Crystal record: FeCo8Ni (P3m1)

The starting structure is that of Co (P6_3/mmc), with 1/10 of the Co replaced by Ni and 1/10 of the Co replaced by Fe in one ordered arrangement.

The geometry is from PBEsol (VASP, 500 eV cutoff) under symmetry constraints. Values from the machine-learned potential PET-OMat-S follow a separate relaxation.

Computing times, on virtual CPUs of a shared server
Method | k-points | One run
PBEsol (VASP) | 14×14×2 | 3 min on 16 CPUs
PET-OMat-S | n/a | under 1 s on 1 CPU
One run is the wall time to compute the 10-atom cell from scratch, at fixed geometry with those k-points, plus any analysis of its bands, orbitals and charges, which differs between methods.

The density of states is a broadened average over interpolated bands, and can be 20% or more from the value at the Fermi level itself. The spins were started parallel, and another order may lie lower.

data_FeCo8Ni
_symmetry_space_group_name_H-M 'P3m1'
_symmetry_Int_Tables_number 156
_cell_length_a 2.452
_cell_length_b 2.452
_cell_length_c 19.995
_cell_angle_alpha 90
_cell_angle_beta 90
_cell_angle_gamma 120
loop_
_atom_site_label
_atom_site_fract_x
_atom_site_fract_y
_atom_site_fract_z
Fe1 0 0 0.8503
Co1 0 0 0.0523
Co2 0.3333 0.6667 0.1516
Co3 0 0 0.2503
Co4 0.3333 0.6667 0.3499
Co5 0 0 0.4482
Co6 0 0 0.6487
Co7 0.3333 0.6667 0.7466
Co8 0.3333 0.6667 0.9535
Ni1 0.3333 0.6667 0.5485

Property | PBEsol | PET-OMat-S
Formation energy (eV/atom) | 0.018 | 0.013
Spin moment per atom (μB) | 1.54 | n/a
Volume per atom (Å³) | 10.41 | 10.79
Bulk modulus (GPa) | n/a | 136
Density of states at E_F (states/eV per atom) | 0.95 | n/a

It has no band gap in PBEsol, and the states at the Fermi level are mainly Co d. The force field EAM disagrees on the bulk modulus, giving 179 GPa.

At 0 K, PET-OMat-S finds no imaginary vibration at the zone centre.